Relaxed structures: Ni3Cu

In Ni3Cu, every Cu atom was replaced by Pd, Ag or Au. Each began in the structure of Ni3Cu, and the atoms and the lattice relaxed within its symmetry.

Ni3Cu (I4/mmm), spin-polarized, relaxed in PBEsol:
{"group": "I4/mmm", "cell": {"a": 3.486, "c": 13.934}, "sites": [["Cu", "4e", 0, 0, 0.375], ["Ni", "4c", 0, 0.5, 0], ["Ni", "4d", 0, 0.5, 0.25], ["Ni", "4e", 0, 0, 0.1251]]}

Ni3Pd (I4/mmm), spin-polarized, relaxed in PBEsol:
{"group": "I4/mmm", "cell": {"a": 3.589, "c": 14.33}, "sites": [["Ni", "4c", 0, 0.5, 0], ["Ni", "4d", 0, 0.5, 0.25], ["Ni", "4e", 0, 0, 0.1251], ["Pd", "4e", 0, 0, 0.375]]}

Ni3Ag (I4/mmm), spin-polarized, relaxed in PBEsol:
{"group": "I4/mmm", "cell": {"a": 3.631, "c": 14.479}, "sites": [["Ag", "4e", 0, 0, 0.3749], ["Ni", "4c", 0, 0.5, 0], ["Ni", "4d", 0, 0.5, 0.25], ["Ni", "4e", 0, 0, 0.125]]}

Ni3Ag (I4/mmm), spin-polarized, relaxed in r2SCAN:
{"group": "I4/mmm", "cell": {"a": 3.651, "c": 14.577}, "sites": [["Ag", "4e", 0, 0, 0.3749], ["Ni", "4c", 0, 0.5, 0], ["Ni", "4d", 0, 0.5, 0.25], ["Ni", "4e", 0, 0, 0.1255]]}

Ni3Au (I4/mmm), spin-polarized, relaxed in PBEsol:
{"group": "I4/mmm", "cell": {"a": 3.643, "c": 14.54}, "sites": [["Au", "4e", 0, 0, 0.3748], ["Ni", "4c", 0, 0.5, 0], ["Ni", "4d", 0, 0.5, 0.25], ["Ni", "4e", 0, 0, 0.1248]]}

Ni3Au (I4/mmm), spin-polarized, relaxed in r2SCAN (doubtful):
{"group": "I4/mmm", "cell": {"a": 3.667, "c": 14.626}, "sites": [["Au", "4e", 0, 0, 0.3749], ["Ni", "4c", 0, 0.5, 0], ["Ni", "4d", 0, 0.5, 0.25], ["Ni", "4e", 0, 0, 0.1254]]}

Ni3Au (I4/mmm), held on the lattice of Ni3Cu, spin-polarized, relaxed in PBEsol:
{"group": "I4/mmm", "cell": {"a": 3.486, "c": 13.934}, "sites": [["Au", "4e", 0, 0, 0.3748], ["Ni", "4c", 0, 0.5, 0], ["Ni", "4d", 0, 0.5, 0.25], ["Ni", "4e", 0, 0, 0.1247]]}

Ni3Au (I4/mmm), held on the lattice of Ni3Cu, spin-polarized, relaxed in r2SCAN:
{"group": "I4/mmm", "cell": {"a": 3.497, "c": 13.989}, "sites": [["Au", "4e", 0, 0, 0.3748], ["Ni", "4c", 0, 0.5, 0], ["Ni", "4d", 0, 0.5, 0.25], ["Ni", "4e", 0, 0, 0.1249]]}
